Relaxed structures: Tl2CsScF6

Hydrostatic pressure was applied to Tl2CsScF6. The atoms and the lattice relaxed at each pressure.

Tl2CsScF6 (I4/m), at 2 GPa, relaxed in r2SCAN (VASP):
{"group": "I4/m", "cell": {"a": 6.327, "c": 9.59}, "sites": [["Cs", "2b", 0, 0, 0.5], ["F", "4e", 0, 0, 0.211], ["F", "8h", 0.0959, 0.3029, 0], ["Sc", "2a", 0, 0, 0], ["Tl", "4d", 0, 0.5, 0.25]]}

Tl2CsScF6 (I4/m), at 2 GPa, relaxed in PBEsol (VASP):
{"group": "I4/m", "cell": {"a": 6.298, "c": 9.504}, "sites": [["Cs", "2b", 0, 0, 0.5], ["F", "4e", 0, 0, 0.212], ["F", "8h", 0.0987, 0.6973, 0], ["Sc", "2a", 0, 0, 0], ["Tl", "4d", 0, 0.5, 0.25]]}

Tl2CsScF6 (I4/m), at 4 GPa, relaxed in r2SCAN (VASP):
{"group": "I4/m", "cell": {"a": 6.225, "c": 9.53}, "sites": [["Cs", "2b", 0, 0, 0.5], ["F", "4e", 0, 0, 0.2118], ["F", "8h", 0.0949, 0.6936, 0], ["Sc", "2a", 0, 0, 0], ["Tl", "4d", 0, 0.5, 0.25]]}

Tl2CsScF6 (I4/m), at 4 GPa, relaxed in PBEsol (VASP):
{"group": "I4/m", "cell": {"a": 6.192, "c": 9.447}, "sites": [["Cs", "2b", 0, 0, 0.5], ["F", "4e", 0, 0, 0.2128], ["F", "8h", 0.0976, 0.3065, 0], ["Sc", "2a", 0, 0, 0], ["Tl", "4d", 0, 0.5, 0.25]]}

Tl2CsScF6 (I4/m), at 8 GPa, relaxed in r2SCAN (VASP):
{"group": "I4/m", "cell": {"a": 6.073, "c": 9.424}, "sites": [["Cs", "2b", 0, 0, 0.5], ["F", "4e", 0, 0, 0.2132], ["F", "8h", 0.0935, 0.3114, 0], ["Sc", "2a", 0, 0, 0], ["Tl", "4d", 0, 0.5, 0.25]]}

Tl2CsScF6 (I4/m), at 8 GPa, relaxed in PBEsol (VASP):
{"group": "I4/m", "cell": {"a": 6.037, "c": 9.347}, "sites": [["Cs", "2b", 0, 0, 0.5], ["F", "4e", 0, 0, 0.2142], ["F", "8h", 0.0961, 0.3116, 0], ["Sc", "2a", 0, 0, 0], ["Tl", "4d", 0, 0.5, 0.25]]}
